Mo3IrO8 (R-3)

Mo3IrO8 was derived from Ru3IrO8 (R-3; itself made from RuO2 by substitution) by replacing Ru by Mo.

Method
Our DFT code relaxed the cell in PBE, with our DFT code's soft PAW datasets, plane waves to 420 eV, Gaussian smearing of 0.1 eV. That geometry also served for PBEsol (VASP). A copy was also relaxed with the machine-learned potential PET-OMat-S.

Computing times, on virtual CPUs of a shared Intel Xeon (Granite Rapids) server
Method | k-points | One run
PBE (our DFT code) | 7×7×7 | 3.2 min on 1 CPU
PBEsol (VASP) | 7×7×7 | not given
TPSS (VASP) | 7×7×7 | not given
PET-OMat-S | n/a | under 1 s on 1 CPU
One run is the wall time to compute the 12-atom cell from scratch, at fixed geometry with those k-points, plus any analysis of its bands, orbitals and charges, which differs between methods.

The density of states is a broadened average over interpolated bands, and can be 20% or more from the value at the Fermi level itself. PBE often misses the gap of magnetic compounds like this one. Bulk Mo3IrO8 was computed with parallel spins. At its relaxed geometry under PBE, the lower of two antiparallel starts ends within 15 meV per magnetic atom, so the true order is left open.

Structure
The crystal is trigonal (R-3). Its primitive cell in POSCAR format:
Mo3IrO8
1.0
0 4.073 -2.8796
3.5273 -2.0365 -2.8796
-3.5273 -2.0365 -2.8796
O Mo Ir
8 3 1
Direct
0.1527 0.1527 0.1527
0.8468 0.6548 0.3441
0.3441 0.8468 0.6548
0.6548 0.3441 0.8468
0.3452 0.6559 0.1532
0.6559 0.1532 0.3452
0.1532 0.3452 0.6559
0.8473 0.8473 0.8473
0.5 0 0
0 0.5 0
0 0 0.5
0.5 0.5 0.5

Stability
At 0 K, PET-OMat-S finds no imaginary vibration at the zone centre.

Properties
Property | Method and value
Formation energy (eV/atom) | PBE gives −1.431
Spin moment per atom (μB) | PBE gives 0.38, PBEsol gives 0.35
Volume per atom (Å³) | PBE gives 10.34, PET-OMat-S gives 10.74
Bulk modulus (GPa) | PET-OMat-S gives 209
Density of states within 0.4 eV of E_F (states/eV per atom) | PBE gives 0.36, PBEsol gives 0.42

It has no band gap in PBE, and the states at the Fermi level are mainly Mo d.